Trigonal Ag3In4 from first principles

Ag3In4 was derived from Ag3Al4 (R-3m) by replacing Al by In.

The geometry is from PBEsol (VASP, 450 eV cutoff) under symmetry constraints. Values from the machine-learned potential PET-OMAD-S follow a separate relaxation.

Computing times, on virtual CPUs of a shared Intel Xeon server
Method | k-points | One run
PBEsol (VASP) | 12×12×12 | 3.4 min on 4 CPUs
r2SCAN (VASP) | 12×12×12 | 4.7 min on 6 CPUs
r2SCAN-L (VASP) | 12×12×12 | 3.1 min on 6 CPUs
PET-OMAD-S | n/a | under 1 s on 1 CPU
One run is the wall time to compute the 7-atom cell from scratch, at fixed geometry with those k-points, plus any analysis of its bands, orbitals and charges, which differs between methods.

A machine-learned potential finds that this structure, once disturbed, distorts and gains at least 37 meV per atom. The density of states is a broadened average over interpolated bands, and can be 20% or more from the value at the Fermi level itself. A review of the runs doubts the density of states from PBEsol (VASP), r2SCAN (VASP) and r2SCAN-L (VASP), as the k-mesh, or the interpolation on it, may be too coarse.

The crystal is trigonal (R-3m). Its primitive cell in JSON:
{"lattice_angstrom": [[-1.6234, 2.8118, 0.0], [1.6234, 2.8118, 0.0], [-1.6234, -0.9373, -16.0804]], "species": ["In", "In", "In", "In", "Ag", "Ag", "Ag"], "fractional": [[0.2875, 0.4251, 0.1376], [0.7125, 0.5749, 0.8624], [0.4328, 0.1345, 0.7017], [0.5672, 0.8655, 0.2983], [0.0, 0.0, 0.0], [0.1449, 0.7101, 0.5652], [0.8551, 0.2899, 0.4348]]}

At 0 K, PET-OMAD-S finds a vibration that is very soft or unstable. In PBEsol it is unstable against its elements.

Property | Method and value
Formation energy (eV/atom) | PBEsol gives 0.032, PET-OMAD-S gives 0.034
Volume per atom (Å³) | PBEsol gives 20.97, PET-OMAD-S gives 20.99
Bulk modulus (GPa) | PET-OMAD-S gives 61
Density of states at E_F (states/eV per atom) | PBEsol gives 0.35

It has no band gap in PBEsol.